Relaxed structures: BaTiO3

In BaTiO3, one Ti atom in 8 was replaced by Sc or W. All runs used one cell of 40 atoms, in which the atoms and the lattice relaxed.

BaTiO3 (P4mm), relaxed in r2SCAN+D3(BJ):
{"group": "P4mm", "cell": {"a": 3.965, "c": 4.072}, "sites": [["Ba", "1a", 0, 0, 0.0063], ["O", "1b", 0.5, 0.5, 0.973], ["O", "2c", 0, 0.5, 0.4871], ["Ti", "1b", 0.5, 0.5, 0.5235]]}

Sc substituting for Ti in BaTiO3 (P4mm), 1 in 8, spin-polarized, relaxed in r2SCAN:
{"group": "I4mm", "cell": {"a": 11.314, "c": 8.213}, "sites": [["Ba", "8d", 0, 0.2495, 0.0034], ["Ba", "8d", 0, 0.2501, 0.5015], ["O", "2a", 0, 0, 0.0055], ["O", "2a", 0, 0, 0.4847], ["O", "4b", 0, 0.5, 0.4849], ["O", "8c", 0.1251, 0.1251, 0.245], ["O", "8c", 0.1313, 0.1313, 0.7436], ["O", "8c", 0.25, 0.25, 0.4861], ["O", "16e", 0.1235, 0.3749, 0.2438], ["Sc", "2a", 0, 0, 0.7496], ["Ti", "2a", 0, 0, 0.2499], ["Ti", "4b", 0, 0.5, 0.2634], ["Ti", "8c", 0.2495, 0.2495, 0.7632]]}

Sc substituting for Ti in BaTiO3 (P4mm), 1 in 8, spin-polarized, relaxed in PBEsol:
{"group": "I4mm", "cell": {"a": 11.257, "c": 8.109}, "sites": [["Ba", "8d", 0, 0.2498, 0.0027], ["Ba", "8d", 0, 0.2503, 0.5011], ["O", "2a", 0, 0, 0.0056], ["O", "2a", 0, 0, 0.486], ["O", "4b", 0, 0.5, 0.4877], ["O", "8c", 0.1251, 0.1251, 0.245], ["O", "8c", 0.131, 0.131, 0.7438], ["O", "8c", 0.25, 0.25, 0.4889], ["O", "16e", 0.1235, 0.3748, 0.2439], ["Sc", "2a", 0, 0, 0.7485], ["Ti", "2a", 0, 0, 0.2488], ["Ti", "4b", 0, 0.5, 0.2613], ["Ti", "8c", 0.2497, 0.2497, 0.7612]]}

Sc substituting for Ti in BaTiO3 (P4mm), 1 in 8, spin-polarized, relaxed in r2SCAN+D3(BJ):
{"group": "I4mm", "cell": {"a": 11.291, "c": 8.146}, "sites": [["Ba", "8d", 0, 0.2497, 0.7473], ["Ba", "8d", 0, 0.2502, 0.2489], ["O", "2a", 0, 0, 0.2643], ["O", "2a", 0, 0, 0.744], ["O", "4b", 0, 0.5, 0.2636], ["O", "8c", 0.1251, 0.1251, 0.5048], ["O", "8c", 0.1312, 0.1312, 0.0059], ["O", "8c", 0.2499, 0.2499, 0.2623], ["O", "16e", 0.1236, 0.3749, 0.5061], ["Sc", "2a", 0, 0, 0.0013], ["Ti", "2a", 0, 0, 0.5011], ["Ti", "4b", 0, 0.5, 0.488], ["Ti", "8c", 0.2495, 0.2495, 0.9881]]}

W substituting for Ti in BaTiO3 (P4mm), 1 in 8, spin-polarized, relaxed in r2SCAN:
{"group": "I4mm", "cell": {"a": 11.347, "c": 7.993}, "sites": [["Ba", "8d", 0, 0.2539, 0.9982], ["Ba", "8d", 0, 0.2539, 0.4975], ["O", "2a", 0, 0, 0.5023], ["O", "2a", 0, 0, 0.9934], ["O", "4b", 0, 0.5, 0.4974], ["O", "8c", 0.1211, 0.1211, 0.7477], ["O", "8c", 0.1248, 0.1248, 0.2477], ["O", "8c", 0.25, 0.25, 0.4975], ["O", "16e", 0.1253, 0.3745, 0.7475], ["Ti", "2a", 0, 0, 0.2479], ["Ti", "4b", 0, 0.5, 0.248], ["Ti", "8c", 0.2457, 0.2457, 0.2479], ["W", "2a", 0, 0, 0.7478]]}

W substituting for Ti in BaTiO3 (P4mm), 1 in 8, spin-polarized, relaxed in PBEsol:
{"group": "I4mm", "cell": {"a": 11.271, "c": 7.944}, "sites": [["Ba", "8d", 0, 0.2542, 0.2513], ["Ba", "8d", 0, 0.2542, 0.7532], ["O", "2a", 0, 0, 0.2564], ["O", "2a", 0, 0, 0.7482], ["O", "4b", 0, 0.5, 0.2522], ["O", "8c", 0.1219, 0.1219, 0.5023], ["O", "8c", 0.1245, 0.1245, 0.0023], ["O", "8c", 0.25, 0.25, 0.7524], ["O", "16e", 0.1252, 0.3746, 0.5023], ["Ti", "2a", 0, 0, 0.0024], ["Ti", "4b", 0, 0.5, 0.0026], ["Ti", "8c", 0.2464, 0.2464, 0.002], ["W", "2a", 0, 0, 0.5023]]}

W substituting for Ti in BaTiO3 (P4mm), 1 in 8, spin-polarized, relaxed in r2SCAN+D3(BJ):
{"group": "I4mm", "cell": {"a": 11.309, "c": 7.97}, "sites": [["Ba", "8d", 0, 0.2539, 0.9984], ["Ba", "8d", 0, 0.2539, 0.4971], ["O", "2a", 0, 0, 0.5021], ["O", "2a", 0, 0, 0.9935], ["O", "4b", 0, 0.5, 0.4977], ["O", "8c", 0.1214, 0.1214, 0.7476], ["O", "8c", 0.1247, 0.1247, 0.2477], ["O", "8c", 0.25, 0.25, 0.9976], ["O", "16e", 0.1252, 0.3745, 0.7477], ["Ti", "2a", 0, 0, 0.2477], ["Ti", "4b", 0, 0.5, 0.2476], ["Ti", "8c", 0.246, 0.246, 0.2478], ["W", "2a", 0, 0, 0.7477]]}
